Relaxed structures: CrNiF6

In CrNiF6, one F atom in 24 was replaced by O or Cl. All runs used one cell of 32 atoms, in which the atoms and the lattice relaxed.

O substituting for F in CrNiF6 (R-3), 1 in 24, spin-polarized, relaxed in r2SCAN:
32
Lattice="-0.006 -5.6374 -4.3732 -4.9085 -2.8321 4.3843 -4.9097 2.8259 -4.3898" pbc="T T T"
Cr -4.911 0.013 -6.569
F -3.956 -4.342 -5.507
F -6.729 -2.888 -5.493
F -4.062 -1.223 -5.51
Ni -0.008 -5.632 -4.368
F -3.304 -5.829 -3.263
F -8.334 -2.707 -3.258
F -5.757 -1.6 -3.262
F -3.103 0.085 -3.268
F -8.211 -5.818 -3.245
F -0.658 -4.158 -3.242
O -5.38 -4.149 -3.242
F -3.366 -2.652 -3.167
F -5.873 1.531 -3.249
Cr -4.964 -2.945 -2.288
Cr -2.468 -7.049 -2.181
Cr -2.458 1.41 -2.194
F -6.43 -2.959 -1.182
F -4.352 -1.5 -1.159
F -3.96 -7.159 -1.118
F -6.721 -5.704 -1.13
F -4.084 -4.028 -1.079
F -1.476 -2.926 -1.101
F -9.163 -1.473 -1.124
F -6.541 0.178 -1.124
F -1.615 0.188 -1.124
Ni -7.362 -4.231 0.011
Ni -2.462 -4.22 0.009
Ni -4.925 -0.028 -0.026
F -5.754 -4.413 1.142
F -3.107 -2.75 1.135
F -5.874 -1.312 1.125

O substituting for F in CrNiF6 (R-3), 1 in 24, spin-polarized, relaxed in PBEsol:
32
Lattice="-0.0052 -5.6347 -4.3485 -4.9179 -2.8323 4.3622 -4.9205 2.8277 -4.3682" pbc="T T T"
Cr -4.923 0.013 -6.536
F -3.957 -4.339 -5.476
F -6.752 -2.882 -5.456
F -4.064 -1.216 -5.473
Ni -4.949 -5.633 -4.354
Ni -2.46 -1.399 -4.352
Ni -0.007 -5.63 -4.346
F -3.306 -5.834 -3.252
F -5.773 -1.611 -3.262
F -3.1 0.08 -3.262
F -8.235 -5.821 -3.238
O -5.354 -4.162 -3.237
F -0.65 -4.164 -3.23
F -8.356 -2.695 -3.249
F -5.884 1.541 -3.239
F -3.36 -2.63 -3.127
Cr -4.968 -2.942 -2.274
Cr -2.47 -7.049 -2.169
Cr -2.463 1.411 -2.187
F -6.453 -2.978 -1.19
F -3.966 -7.168 -1.108
F -6.743 -5.697 -1.116
F -1.478 -2.94 -1.088
F -9.194 -1.468 -1.116
F -4.393 -1.474 -1.141
F -6.553 0.185 -1.112
F -1.61 0.193 -1.113
F -4.095 -4.01 -1.046
Ni -2.466 -4.223 0.01
F -5.774 -4.421 1.129
F -3.1 -2.757 1.121
F -5.891 -1.305 1.112

O substituting for F in CrNiF6 (R-3), 1 in 24, spin-polarized, relaxed in r2SCAN+rVV10:
32
Lattice="-0.0056 -5.542 -4.3712 -4.8237 -2.784 4.3823 -4.8256 2.7786 -4.3882" pbc="T T T"
Cr -4.826 0.013 -6.566
F -3.912 -4.224 -5.501
F -6.563 -2.839 -5.488
F -4.015 -1.245 -5.506
Ni -0.006 -5.536 -4.366
F -3.223 -5.686 -3.262
F -8.164 -2.703 -3.259
F -5.636 -1.524 -3.257
F -3.103 0.083 -3.266
F -8.042 -5.675 -3.244
O -5.339 -4.083 -3.243
F -0.697 -4.088 -3.24
F -3.283 -2.653 -3.171
F -5.746 1.464 -3.248
Cr -4.885 -2.894 -2.287
Cr -2.426 -6.929 -2.181
Cr -2.416 1.385 -2.193
F -6.343 -2.861 -1.175
F -4.22 -1.475 -1.16
F -3.917 -6.994 -1.117
F -6.552 -5.607 -1.131
F -4.038 -4.007 -1.084
F -1.473 -2.831 -1.097
F -8.954 -1.446 -1.124
F -6.455 0.13 -1.127
F -1.611 0.141 -1.122
Ni -7.235 -4.159 0.012
Ni -2.421 -4.145 0.008
Ni -4.843 -0.029 -0.027
F -5.629 -4.295 1.142
F -3.106 -2.701 1.131
F -5.748 -1.338 1.121

Cl substituting for F in CrNiF6 (R-3), 1 in 24, spin-polarized, relaxed in r2SCAN:
32
Lattice="-0.0232 -5.8296 -4.4537 -4.9367 -2.8901 4.3948 -4.9432 2.8671 -4.4173" pbc="T T T"
F -6.855 -3.008 -5.655
F -4 -4.604 -5.615
F -4.028 -1.232 -5.597
F -8.3 -6.146 -3.344
F -3.378 -6.075 -3.336
Cl -5.989 -4.363 -3.329
F -0.557 -4.293 -3.303
F -3.495 -2.752 -3.338
F -8.396 -2.717 -3.329
F -3.071 0.011 -3.254
F -5.923 1.58 -3.298
F -5.806 -1.582 -3.247
Cr -9.869 -2.923 -2.261
Cr -4.933 -2.822 -2.186
Cr -2.471 1.378 -2.187
F -3.951 -7.452 -1.179
F -6.867 -5.969 -1.152
F -4.052 -4.087 -1.174
F -1.472 -3.074 -1.178
F -9.293 -1.55 -1.181
F -6.536 0.143 -1.247
F -4.186 -1.507 -1.148
F -1.602 0.186 -1.1
F -6.371 -2.937 -1.019
Ni -4.94 -0.11 -0.052
Ni -7.398 -4.358 -0.041
Ni -2.453 -4.325 -0.039
Ni -9.866 -0.034 -0.017
F -5.816 -4.599 1.088
F -3.083 -2.8 1.083
F -5.911 -1.396 1.145
Cr -2.472 -1.454 2.172

Cl substituting for F in CrNiF6 (R-3), 1 in 24, spin-polarized, relaxed in PBEsol:
32
Lattice="-0.0268 -5.8057 -4.43 -4.9251 -2.8844 4.3753 -4.929 2.8559 -4.3985" pbc="T T T"
F -3.991 -4.577 -5.574
F -6.831 -2.998 -5.607
F -4.018 -1.235 -5.56
F -8.28 -6.113 -3.333
F -3.374 -6.042 -3.318
Cl -5.965 -4.357 -3.315
F -0.564 -4.284 -3.291
F -8.365 -2.719 -3.316
F -3.503 -2.743 -3.337
F -5.901 1.575 -3.29
F -5.812 -1.586 -3.225
F -3.068 0.008 -3.248
Cr -9.845 -2.921 -2.248
Cr -4.928 -2.822 -2.177
Cr -2.462 1.378 -2.179
F -3.95 -7.426 -1.163
F -4.031 -4.08 -1.177
F -1.476 -3.063 -1.161
F -9.263 -1.545 -1.171
F -6.517 0.135 -1.237
F -6.84 -5.932 -1.145
F -4.19 -1.493 -1.146
F -1.59 0.186 -1.094
F -6.353 -2.948 -1.006
Ni -7.385 -4.349 -0.035
Ni -2.453 -4.311 -0.036
Ni -4.931 -0.095 -0.045
Ni -9.838 -0.039 -0.019
F -5.806 -4.586 1.077
F -3.08 -2.795 1.072
F -5.893 -1.391 1.124
Cr -2.465 -1.448 2.164

Cl substituting for F in CrNiF6 (R-3), 1 in 24, spin-polarized, relaxed in r2SCAN+rVV10:
32
Lattice="-0.0241 -5.737 -4.4482 -4.866 -2.8461 4.3906 -4.8705 2.8211 -4.4126" pbc="T T T"
F -3.968 -4.497 -5.606
F -6.706 -2.953 -5.65
F -3.995 -1.258 -5.6
Ni -4.863 2.812 -4.406
F -8.17 -6.014 -3.333
F -3.304 -5.938 -3.331
Cl -5.929 -4.294 -3.328
F -0.609 -4.221 -3.303
F -3.409 -2.751 -3.333
F -8.266 -2.708 -3.331
F -5.689 -1.52 -3.255
F -3.076 0.011 -3.263
F -5.816 1.509 -3.294
Cr -4.853 -2.78 -2.188
Cr -2.438 1.349 -2.185
F -3.919 -7.289 -1.169
F -4.016 -4.065 -1.166
F -1.476 -2.976 -1.169
F -9.109 -1.526 -1.173
F -6.465 0.1 -1.235
F -6.72 -5.883 -1.145
F -4.077 -1.488 -1.145
F -1.604 0.132 -1.103
F -6.303 -2.855 -1.032
Ni -7.291 -4.291 -0.049
Ni -2.417 -4.252 -0.036
Ni -4.863 -0.116 -0.049
F -5.715 -4.474 1.094
F -3.086 -2.759 1.09
F -5.801 -1.418 1.148
Cr -4.863 -5.695 2.156
Cr -2.436 -1.43 2.175

Cl substituting for F in CrNiF6 (R-3), 1 in 24, spin-polarized, relaxed in HSE06:
32
Lattice="-0.0274 -6.0121 -4.4752 -5.0848 -2.9825 4.4147 -5.0915 2.9549 -4.4398" pbc="T T T"
F -4.05 -4.819 -5.662
F -7.187 -3.137 -5.693
F -4.095 -1.161 -5.629
Ni -7.623 -1.519 -4.481
F -8.581 -6.437 -3.363
F -3.712 -2.752 -3.352
F -3.523 -6.368 -3.337
Cl -6.117 -4.489 -3.329
F -0.438 -4.411 -3.298
F -8.704 -2.726 -3.327
F -6.166 1.729 -3.305
F -6.043 -1.726 -3.195
F -3.047 0.02 -3.239
Cr -10.158 -3.031 -2.276
Cr -5.096 -2.908 -2.182
Cr -2.541 1.432 -2.2
F -6.688 0.258 -1.287
F -4.013 -7.791 -1.223
F -7.191 -6.169 -1.176
F -4.128 -4.114 -1.227
F -1.44 -3.293 -1.204
F -9.696 -1.634 -1.218
F -4.403 -1.557 -1.159
F -1.604 0.311 -1.113
F -6.471 -3.102 -1
Ni -5.085 -0.1 -0.061
Ni -7.623 -4.502 -0.032
Ni -10.154 -0.042 -0.025
F -6.036 -4.877 1.098
F -3.058 -2.87 1.081
F -6.165 -1.353 1.158
Cr -2.546 -1.5 2.173
